Cubic VIn4 from first principles

This crystal was derived from MnGa4 (Im-3m) by replacing Mn by V, then replacing Ga by In.

Structure relaxed by r2SCAN in the program VASP. Also run on that structure: BEEF-vdW (VASP). Relaxed separately: PBEsol (VASP) and the machine-learned potential MACE-MPA-0.

Computing times, on virtual CPUs of a shared AMD EPYC server
Method | k-points | One run
r2SCAN (VASP) | 10×10×10 | not given
PBEsol (VASP) | 10×10×10 | not given
BEEF-vdW (VASP) | 10×10×10 | not given
MACE-MPA-0 | n/a | under 1 s on 1 CPU
PBEsol+DMFT (w2dynamics) | 8×8×8 | 6.1 min on 8 CPUs
One run is the wall time to compute the 5-atom cell from scratch, at fixed geometry with those k-points, plus any analysis of its bands, orbitals and charges, which differs between methods. DMFT's k-points and times are for primitive cells, which can have fewer atoms, and one run covers its bands and all the iterations of its loop.

r2SCAN tends to overstate a metal's moments. BEEF-vdW is a GGA with nonlocal correlation for dispersion forces, fitted with surface chemistry in mind. The density of states is a broadened average over interpolated bands, and can be 20% or more from the value at the Fermi level itself. The spins were started parallel, and another order may lie lower.

Formation energy (eV/atom): r2SCAN gives −0.023, PBEsol gives 0.081, MACE-MPA-0 gives 0.106
Spin moment per atom (μB): r2SCAN gives 0.20, PBEsol gives 0.18, BEEF-vdW gives 0.19
Volume per atom (Å³): r2SCAN gives 25.29, PBEsol gives 24.56, MACE-MPA-0 gives 25.04
Bulk modulus (GPa): MACE-MPA-0 gives 54
Density of states within 0.4 eV of E_F (states/eV per atom): r2SCAN gives 0.50, PBEsol gives 0.76, BEEF-vdW gives 0.74

It has no band gap in r2SCAN, and the states at the Fermi level are mainly V d and In p. Dynamical mean-field theory (PBEsol+DMFT in w2dynamics; U = 4.9 eV and J = 0.64 eV on V d) describes the paramagnet at 600 K. Such results depend on U and J. The paramagnet is a metal whose quasiparticles are damped, so its mass enhancement is rough. It has a mass enhancement of 1.9 and unscreened d moments of up to 1.1 μB.

At 0 K, MACE-MPA-0 finds a vibration that is very soft or unstable.

The crystal is cubic (Im-3m). Its primitive cell in extended XYZ format, in Å:
5
Lattice="-3.162 3.162 3.162 3.162 -3.162 3.162 3.162 3.162 -3.162" pbc="T T T"
V 0 0 0
In 1.581 1.581 1.581
In -1.581 1.581 1.581
In 1.581 1.581 -1.581
In 1.581 -1.581 1.581